WMoO6 (Imma)

The starting structure is that of WO3 (P4/nmm), with 1/2 of the W replaced by Mo in one ordered arrangement.

Method
LDA: plane-wave DFT (Quantum ESPRESSO), gave the structure
HSE06@PBE: hybrid DFT (GPAW), at the LDA geometry
optB86b-vdW+U: plane-wave DFT (VASP; U = 4.38 eV on Mo d), at the LDA geometry

Computing times, on virtual CPUs of a shared server
Method | k-points | One run
LDA (Quantum ESPRESSO) | 5×5×5 | 3 min on 8 CPUs
optB86b-vdW+U (VASP) | 5×5×5 | not given
HSE06@PBE (GPAW) | 3×3×3 | not given
One run is the wall time to compute the 16-atom cell from scratch, at fixed geometry with those k-points, plus any analysis of its bands, orbitals and charges, which differs between methods.

A machine-learned potential finds that this structure, once disturbed, distorts and gains at least 16 meV per atom. Spin-orbit coupling is left out of the properties listed below, though the crystal holds W.

Structure
The crystal is orthorhombic (Imma). Its primitive cell in extended XYZ format, in Å:
16
Lattice="-3.9091 -3.7279 -3.7284 -3.9091 3.7279 3.7284 3.9091 3.7279 -3.7284" pbc="T T T"
O -1.888 0 -5.593
O -2.006 0 -1.864
O 0 0 0
O -0.012 1.859 -1.864
O 0 3.728 0
O 0.012 1.859 -5.593
O -1.903 3.728 -1.864
O -2.021 3.728 1.864
O -3.909 0 0
O -3.897 1.869 -1.864
O 0 0 -3.728
O -3.921 1.869 1.864
Mo -0.273 0 -1.864
Mo -3.636 3.728 -1.864
W 0.27 3.728 -1.864
W -4.18 0 -1.864

Properties
Band gap (eV): LDA gives 0.17, HSE06@PBE gives 1.83, optB86b-vdW+U gives 0.44
Formation energy (eV/atom): LDA gives −2.341
Volume per atom (Å³): LDA gives 13.58

The LDA gap is so narrow that the bands may be crossed or inverted.

Stability
At 0 K, the machine-learned potential PET-OMAD-S finds it unstable, with imaginary vibration at the zone centre (down to 234i cm⁻¹).